Relaxed structures: ZnTiO3

In ZnTiO3 at 8 GPa, every Zn atom was replaced by Mg, Ca or Pb. Each began in the structure of ZnTiO3, and the atoms and the lattice relaxed at 8 GPa within its symmetry.

ZnTiO3 (Pm-3m), at 8 GPa, relaxed in r2SCAN (VASP):
{"group": "Pm-3m", "cell": {"a": 3.762}, "sites": [["O", "3c", 0, 0.5, 0.5], ["Ti", "1b", 0.5, 0.5, 0.5], ["Zn", "1a", 0, 0, 0]]}

ZnTiO3 (Pm-3m), at 8 GPa, relaxed in PBE (GPAW):
{"group": "Pm-3m", "cell": {"a": 3.792}, "sites": [["O", "3c", 0, 0.5, 0.5], ["Ti", "1b", 0.5, 0.5, 0.5], ["Zn", "1a", 0, 0, 0]]}

MgTiO3 (Pm-3m), at 8 GPa, relaxed in r2SCAN (VASP):
{"group": "Pm-3m", "cell": {"a": 3.763}, "sites": [["Mg", "1a", 0, 0, 0], ["O", "3c", 0, 0.5, 0.5], ["Ti", "1b", 0.5, 0.5, 0.5]]}

MgTiO3 (Pm-3m), at 8 GPa, relaxed in PBE (GPAW):
{"group": "Pm-3m", "cell": {"a": 3.789}, "sites": [["Mg", "1a", 0, 0, 0], ["O", "3c", 0, 0.5, 0.5], ["Ti", "1b", 0.5, 0.5, 0.5]]}

CaTiO3 (Pm-3m), at 8 GPa, relaxed in PBE (GPAW):
{"group": "Pm-3m", "cell": {"a": 3.835}, "sites": [["Ca", "1a", 0, 0, 0], ["O", "3c", 0, 0.5, 0.5], ["Ti", "1b", 0.5, 0.5, 0.5]]}
